Relaxed structures: CaBe2As2

In CaBe2As2, every As atom was replaced by P or Sb. Each began in the structure of CaBe2As2, and the atoms and the lattice relaxed within its symmetry.

CaBe2As2 (P-3m1), relaxed in PBEsol (VASP):
{"group": "P-3m1", "cell": {"a": 3.851, "c": 6.735}, "sites": [["As", "2d", "1/3", "2/3", 0.2796], ["Be", "2d", "1/3", "2/3", 0.6247], ["Ca", "1a", 0, 0, 0]]}

CaBe2As2 (P-3m1), relaxed in WC (Quantum ESPRESSO):
{"group": "P-3m1", "cell": {"a": 3.857, "c": 6.738}, "sites": [["As", "2d", "1/3", "2/3", 0.279], ["Be", "2d", "1/3", "2/3", 0.6246], ["Ca", "1a", 0, 0, 0]]}

CaBe2P2 (P-3m1), relaxed in WC (Quantum ESPRESSO):
{"group": "P-3m1", "cell": {"a": 3.72, "c": 6.548}, "sites": [["Be", "2d", "1/3", "2/3", 0.6237], ["Ca", "1a", 0, 0, 0], ["P", "2d", "1/3", "2/3", 0.2826]]}

CaBe2Sb2 (P-3m1), relaxed in WC (Quantum ESPRESSO):
{"group": "P-3m1", "cell": {"a": 4.158, "c": 7.211}, "sites": [["Be", "2d", "1/3", "2/3", 0.6307], ["Ca", "1a", 0, 0, 0], ["Sb", "2d", "1/3", "2/3", 0.2766]]}

CaBe2P2 (P-3m1), held on the lattice of CaBe2As2, relaxed in PBEsol (VASP):
{"group": "P-3m1", "cell": {"a": 3.851, "c": 6.736}, "sites": [["Be", "2d", "1/3", "2/3", 0.622], ["Ca", "1a", 0, 0, 0], ["P", "2d", "1/3", "2/3", 0.2856]]}

CaBe2P2 (P-3m1), held on the lattice of CaBe2As2, relaxed in WC (Quantum ESPRESSO):
{"group": "P-3m1", "cell": {"a": 3.857, "c": 6.738}, "sites": [["Be", "2d", "1/3", "2/3", 0.6222], ["Ca", "1a", 0, 0, 0], ["P", "2d", "1/3", "2/3", 0.285]]}
